Relaxed structures: In8P3As5

One point defect at a time was put into In8P3As5: P vacancy (site 1 of 3); In vacancy (site 3 of 8); O interstitial. The perfect cell has 48 atoms. Its lattice was held, and the atoms relaxed.

A neutral P vacancy (site 1 of 3) in In8P3As5 (R3m), 48-atom cell, spin-polarized, relaxed in r2SCAN:
47
Lattice="6.3975 3.6936 0 -6.3975 3.6936 0 0 -2.4624 27.8752" pbc="T T T"
As -2.174 3.607 0.125
As 2.174 3.607 0.125
As 0 7.34 0.119
In 0 2.439 1.021
In -2.082 6.053 1.082
In 2.082 6.053 1.082
As -4.376 2.278 3.746
As 4.376 2.278 3.746
As 0 2.438 3.669
In -2.12 1.115 4.458
In 2.12 1.115 4.458
In 0 4.714 5.1
P -2.168 1.294 7.01
P 2.168 1.294 7.01
In -1.964 3.849 7.611
In 1.964 3.849 7.611
In 0 0.404 7.944
P -2.088 3.779 10.242
P 2.088 3.779 10.242
P 0 0.056 10.434
In -4.207 2.519 11.118
In 4.207 2.519 11.118
In 0 2.579 11.193
As -4.252 2.506 13.787
As 0 2.504 13.837
As 4.252 2.506 13.787
In -2.142 1.264 14.749
In 2.142 1.264 14.749
In 0 4.98 14.727
P -2.134 1.246 17.322
P 2.134 1.246 17.322
P 0 4.948 17.308
In -2.128 3.709 18.15
In 2.128 3.709 18.15
In 0 0.016 18.154
As 0 -0.01 20.812
As -2.128 3.679 20.81
As 2.128 3.679 20.81
In -4.264 2.447 21.741
In 4.264 2.447 21.741
In 0 2.446 21.761
As -4.267 2.421 24.395
As 0 2.413 24.422
As 4.267 2.421 24.395
In -2.146 1.183 25.344
In 2.146 1.183 25.344
In 0 4.882 25.338

A neutral P vacancy (site 1 of 3) in In8P3As5 (R3m), 48-atom cell, spin-polarized, relaxed in PBEsol:
47
Lattice="6.373 3.6795 0 -6.373 3.6795 0 0 -2.453 27.7505" pbc="T T T"
As 0 0.047 0.137
As -2.163 3.659 0.138
As 2.163 3.659 0.138
In -4.305 2.422 1.079
In 4.305 2.422 1.079
In 0 2.52 1.079
As -4.367 2.387 3.729
As 4.367 2.387 3.729
As 0 2.59 3.729
In -2.124 1.228 4.452
In 2.124 1.228 4.452
In 0 4.908 5.157
P -2.123 1.227 6.994
P 2.123 1.227 6.994
In 0 -0.108 7.654
In -2.036 3.732 7.656
In 2.036 3.732 7.656
P 0 -0.04 10.239
P -2.093 3.696 10.24
P 2.093 3.696 10.24
In 0 2.437 11.07
In -4.237 2.458 11.07
In 4.237 2.458 11.07
As 0 2.439 13.726
As -4.238 2.458 13.726
As 4.238 2.458 13.726
In 0 4.905 14.642
In -2.125 1.225 14.674
In 2.125 1.225 14.674
P -2.126 1.225 17.239
P 2.126 1.225 17.239
P 0 4.907 17.217
In 0 -0.002 18.059
In -2.119 3.68 18.059
In 2.119 3.68 18.059
As 0 0.003 20.713
As -2.119 3.678 20.713
As 2.119 3.678 20.713
In -4.248 2.454 21.643
In 4.248 2.454 21.643
In 0 2.453 21.666
As -4.248 2.454 24.289
As 0 2.453 24.322
As 4.248 2.454 24.289
In -2.134 1.222 25.24
In 2.134 1.222 25.24
In 0 4.918 25.238

A neutral In vacancy (site 3 of 8) in In8P3As5 (R3m), 48-atom cell, spin-polarized, relaxed in r2SCAN:
47
Lattice="6.3975 3.6936 0 -6.3975 3.6936 0 0 -2.4624 27.8752" pbc="T T T"
As 0 0 0.059
As -2.132 3.694 0.059
As 2.132 3.694 0.065
In -4.265 2.466 1.009
In -0.002 2.461 1.009
In 4.267 2.461 1.009
As -4.265 2.466 3.637
As -0.002 2.461 3.637
As 4.267 2.461 3.637
In -2.144 1.225 4.623
In 2.132 1.245 4.626
In 0.011 4.919 4.623
P -2.179 1.203 7.144
P 2.132 1.293 7.147
P 0.047 4.896 7.144
In 0.003 0.001 7.824
In -2.135 3.694 7.824
P 0 -0.001 10.408
P -2.133 3.693 10.408
P 2.132 3.693 10.395
In -4.265 2.459 11.157
In 0.003 2.464 11.157
In 4.262 2.464 11.157
As -4.265 2.455 13.835
As 0.006 2.465 13.835
As 4.259 2.465 13.835
In -2.131 1.232 14.749
In 2.132 1.229 14.749
In -0.001 4.925 14.749
P -2.131 1.232 17.327
P 2.132 1.228 17.328
P -0.002 4.925 17.327
In 0 -0.001 18.138
In -2.132 3.693 18.138
In 2.132 3.693 18.133
As 0 -0.001 20.795
As -2.132 3.693 20.795
As 2.132 3.694 20.791
In -4.265 2.462 21.715
In 0.001 2.462 21.715
In 4.264 2.462 21.715
As -4.265 2.463 24.364
As 0.001 2.462 24.363
As 4.264 2.462 24.363
In -2.132 1.231 25.294
In 2.132 1.231 25.299
In 0 4.925 25.294

A neutral In vacancy (site 3 of 8) in In8P3As5 (R3m), 48-atom cell, spin-polarized, relaxed in PBEsol (doubtful):
47
Lattice="6.373 3.6795 0 -6.373 3.6795 0 0 -2.453 27.7505" pbc="T T T"
As 0 -0.001 0.092
As -2.124 3.678 0.092
As 2.124 3.678 0.107
In -0.006 2.449 1.047
In 4.254 2.449 1.047
In -4.249 2.458 1.046
As -0.004 2.448 3.679
As 4.252 2.448 3.679
As -4.249 2.453 3.679
In -2.139 1.215 4.673
In 2.124 1.241 4.672
In 0.015 4.895 4.673
P -2.215 1.173 7.192
P 2.124 1.328 7.191
P 0.091 4.853 7.192
In -0.001 0 7.815
In -2.124 3.679 7.815
P 2.124 3.681 10.028
P 0 0.001 10.386
P -2.124 3.68 10.386
In -4.249 2.371 11.035
In 0.072 2.496 11.034
In 4.176 2.496 11.034
As -4.249 2.441 13.718
As 0.012 2.461 13.718
As 4.237 2.461 13.718
In -2.122 1.229 14.638
In 2.124 1.226 14.638
In -0.002 4.909 14.638
P -2.12 1.23 17.216
P 2.124 1.223 17.217
P -0.004 4.91 17.216
In 0 0.002 18.032
In -2.124 3.681 18.032
In 2.124 3.682 18.02
As -0.001 0 20.69
As -2.124 3.68 20.69
As 2.124 3.681 20.681
In -4.249 2.453 21.618
In 0.003 2.454 21.618
In 4.246 2.454 21.618
As -4.249 2.455 24.267
As 0.002 2.452 24.267
As 4.246 2.452 24.267
In -2.124 1.227 25.201
In 2.124 1.226 25.213
In 0 4.906 25.201

A neutral O interstitial in In8P3As5 (R3m), 48-atom cell, relaxed in r2SCAN:
49
Lattice="6.3975 3.6936 0 -6.3975 3.6936 0 0 -2.4624 27.8752" pbc="T T T"
As -6.36 3.672 0.083
As -2.098 3.673 0.078
As 2.165 3.674 0.077
In -4.231 2.443 0.989
In 0.031 2.444 0.986
In 4.294 2.445 0.982
As -4.274 2.468 3.62
As -0.01 2.468 3.618
As 4.251 2.471 3.612
In -2.145 1.239 4.527
In 2.119 1.239 4.526
In -0.019 4.936 4.518
P -2.178 1.253 7.081
P 2.091 1.259 7.081
P -0.056 4.957 7.07
In -0.042 0.031 7.887
In -2.18 3.715 7.887
In 2.069 3.73 7.868
P -0.067 0.042 10.446
P -2.202 3.731 10.446
P 2.03 3.753 10.42
In 4.161 2.523 11.168
In -4.332 2.51 11.274
In -0.074 2.498 11.274
As 4.055 2.583 13.782
As -4.386 2.533 13.917
As -0.122 2.531 13.917
In -0.234 5.06 14.64
In -2.256 1.285 14.831
In 2.024 1.311 14.831
O 1.262 4.196 17.119
P -0.106 4.986 17.173
P -1.881 1.143 17.376
P 2.334 1.058 17.376
In 0.201 -0.06 18.203
In -1.98 3.55 18.203
In 2.688 3.374 18.366
As 0.118 -0.078 20.85
As -2.006 3.63 20.85
As 2.252 3.624 20.92
In -4.137 2.421 21.774
In 0.1 2.372 21.774
In 4.396 2.386 21.805
As -4.187 2.417 24.409
As 0.078 2.419 24.408
As 4.349 2.414 24.43
In -2.057 1.192 25.32
In 2.204 1.186 25.319
In 0.082 4.878 25.327

A neutral O interstitial in In8P3As5 (R3m), 48-atom cell, relaxed in PBEsol:
49
Lattice="6.373 3.6795 0 -6.373 3.6795 0 0 -2.453 27.7505" pbc="T T T"
As -6.337 3.66 0.085
As -2.091 3.661 0.08
As 2.156 3.663 0.078
In -4.217 2.437 0.995
In 0.029 2.438 0.992
In 4.275 2.438 0.986
As -4.259 2.459 3.612
As -0.011 2.46 3.61
As 4.232 2.463 3.603
In -2.138 1.235 4.522
In 2.109 1.236 4.521
In -0.022 4.919 4.511
P -0.06 4.94 7.047
P -2.172 1.249 7.061
P 2.08 1.256 7.06
In 2.057 3.718 7.836
In -0.044 0.032 7.857
In -2.175 3.701 7.857
P -0.068 0.042 10.403
P -2.196 3.716 10.403
P 2.017 3.741 10.375
In 4.142 2.514 11.105
In -4.318 2.5 11.221
In -0.077 2.488 11.221
As 4.02 2.584 13.71
As -4.38 2.53 13.853
As -0.133 2.526 13.853
In -0.252 5.05 14.558
In -2.261 1.287 14.767
In 2.003 1.313 14.768
O 1.286 4.162 17.001
P -0.085 4.955 17.078
P 2.343 1.044 17.295
P -1.857 1.127 17.294
In 0.217 -0.073 18.112
In -1.953 3.527 18.112
In 2.694 3.35 18.286
As 0.118 -0.079 20.748
As -1.996 3.617 20.747
As 2.241 3.612 20.828
In -4.12 2.416 21.674
In 0.096 2.361 21.673
In 4.378 2.379 21.702
As -4.169 2.407 24.297
As 0.08 2.409 24.297
As 4.335 2.403 24.318
In -2.047 1.187 25.21
In 2.197 1.181 25.209
In 0.083 4.859 25.217
